Relaxed structures: MgCo6Ge3Si3

Biaxial strain was applied to MgCo6Ge3Si3 in the (0001) plane. Positive strain is tensile. The atoms and the rest of the lattice relaxed, so that the only stress is the imposed one.

MgCo6Ge3Si3 (P-6m2), -2.4% biaxial strain in the (0001) plane, relaxed in PBE (VASP):
{"group": "P-6m2", "cell": {"a": 4.875, "c": 7.616}, "sites": [["Co", "6n", 0.5009, 0.0017, 0.2442], ["Ge", "1d", "1/3", "2/3", 0.5], ["Ge", "2g", 0, 0, 0.3374], ["Mg", "1a", 0, 0, 0], ["Si", "1c", "1/3", "2/3", 0], ["Si", "1e", "2/3", "1/3", 0], ["Si", "1f", "2/3", "1/3", 0.5]]}

MgCo6Ge3Si3 (P-6m2), -1.2% biaxial strain in the (0001) plane, relaxed in PBE (VASP):
{"group": "P-6m2", "cell": {"a": 4.935, "c": 7.571}, "sites": [["Co", "6n", 0.501, 0.0019, 0.2445], ["Ge", "1d", "1/3", "2/3", 0.5], ["Ge", "2g", 0, 0, 0.3374], ["Mg", "1a", 0, 0, 0], ["Si", "1c", "1/3", "2/3", 0], ["Si", "1e", "2/3", "1/3", 0], ["Si", "1f", "2/3", "1/3", 0.5]]}

MgCo6Ge3Si3 (P-6m2), +1.2% biaxial strain in the (0001) plane, relaxed in PBE (VASP):
{"group": "P-6m2", "cell": {"a": 5.054, "c": 7.498}, "sites": [["Co", "6n", 0.5012, 0.0023, 0.2448], ["Ge", "1d", "1/3", "2/3", 0.5], ["Ge", "2g", 0, 0, 0.3374], ["Mg", "1a", 0, 0, 0], ["Si", "1c", "1/3", "2/3", 0], ["Si", "1e", "2/3", "1/3", 0], ["Si", "1f", "2/3", "1/3", 0.5]]}

MgCo6Ge3Si3 (P-6m2), +2.4% biaxial strain in the (0001) plane, relaxed in PBE (VASP):
{"group": "P-6m2", "cell": {"a": 5.114, "c": 7.467}, "sites": [["Co", "6n", 0.5013, 0.0026, 0.245], ["Ge", "1d", "1/3", "2/3", 0.5], ["Ge", "2g", 0, 0, 0.3374], ["Mg", "1a", 0, 0, 0], ["Si", "1c", "1/3", "2/3", 0], ["Si", "1e", "2/3", "1/3", 0], ["Si", "1f", "2/3", "1/3", 0.5]]}

MgCo6Ge3Si3 (P-6m2), +2.4% biaxial strain in the (0001) plane, other dimensions held, relaxed in PBE (VASP):
{"group": "P-6m2", "cell": {"a": 5.114, "c": 7.533}, "sites": [["Co", "6n", 0.5013, 0.0025, 0.2449], ["Ge", "1d", "1/3", "2/3", 0.5], ["Ge", "2g", 0, 0, 0.3375], ["Mg", "1a", 0, 0, 0], ["Si", "1c", "1/3", "2/3", 0], ["Si", "1e", "2/3", "1/3", 0], ["Si", "1f", "2/3", "1/3", 0.5]]}
